HfTaTi2N4 (Cmmm)

HfTaTi2N4 was modelled from HfZrTi2N4 (Cmmm; itself made from HfN by substitution) by replacing Zr by Ta.

Method
Structure relaxed by r2SCAN in our DFT code. Relaxed separately: PBEsol (our DFT code), the machine-learned potential PET-OMAD-S and LDA (VASP).

Computing times, on virtual CPUs of a shared AMD EPYC server
Method | k-points | One run
r2SCAN (our DFT code) | 7×7×12 | 36 s on 1 CPU
r2SCAN (GPAW) | 7×7×12 | not given
PBEsol (our DFT code) | 7×7×12 | 25 s on 1 CPU
LDA (VASP) | 7×7×12 | not given
rSCAN (VASP) | 7×7×12 | not given
TM (VASP) | 7×7×12 | not given
HSE06 (our DFT code) | 6×6×10 | 41 s on 4 CPUs
HISS (our DFT code) | 6×6×10 | 44 s on 4 CPUs
PET-OMAD-S | n/a | under 1 s on 1 CPU
PBEsol+DMFT (w2dynamics) | 14×8×8 | not given
One run is the wall time to compute the 8-atom cell from scratch, at fixed geometry with those k-points, plus any analysis of its bands, orbitals and charges, which differs between methods. DMFT's k-points and times are for primitive cells, which can have fewer atoms, and one run covers its bands and all the iterations of its loop.

The density of states is a broadened average over interpolated bands, and can be 20% or more from the value at the Fermi level itself. A review of the runs doubts the density of states from HSE06 (our DFT code) and HISS (our DFT code), as the k-mesh, or the interpolation on it, may be too coarse.

Properties
Property | r2SCAN | PBEsol | PET-OMAD-S | LDA
Formation energy (eV/atom) | −1.705 | −1.705 | −1.748 | −1.986
Volume per atom (Å³) | 10.37 | 10.19 | 10.19 | 10.00
Bulk modulus (GPa) | n/a | 309 | 281 | n/a
Density of states at E_F (states/eV per atom) | 0.42 | 0.41 | n/a | 0.41
Shear modulus (GPa) | n/a | 184 | 146 | n/a
Debye temperature from elasticity (K) | n/a | 641 | 573 | n/a
Highest phonon at Γ (cm⁻¹) | n/a | 634 | 646 | n/a

It has no band gap in r2SCAN. It has none in HSE06 or HISS either. Dynamical mean-field theory (PBEsol+DMFT in w2dynamics; U = 4.6 eV and J = 0.57 eV on Ti d; a static U of 6 eV on N p) describes the paramagnet at 600 K. Such results depend on U and J, and some true Mott insulators stay metals. The paramagnet is a Fermi liquid. It has a mass enhancement of 1.2 and no large unscreened d moment.

Stability
At 0 K, PBEsol finds an imaginary vibration in a supercell of 128 atoms, which may only come from too few k-points.

Structure
data_HfTaTi2N4
_symmetry_space_group_name_H-M 'Cmmm'
_symmetry_Int_Tables_number 65
_cell_length_a 6.182
_cell_length_b 8.698
_cell_length_c 3.085
_cell_angle_alpha 90
_cell_angle_beta 90
_cell_angle_gamma 90
loop_
_atom_site_label
_atom_site_fract_x
_atom_site_fract_y
_atom_site_fract_z
N1 0 0.2479 0
N2 0.2473 0 0.5
Ti1 0.25 0.25 0.5
Ta1 0 0 0
Hf1 0 0.5 0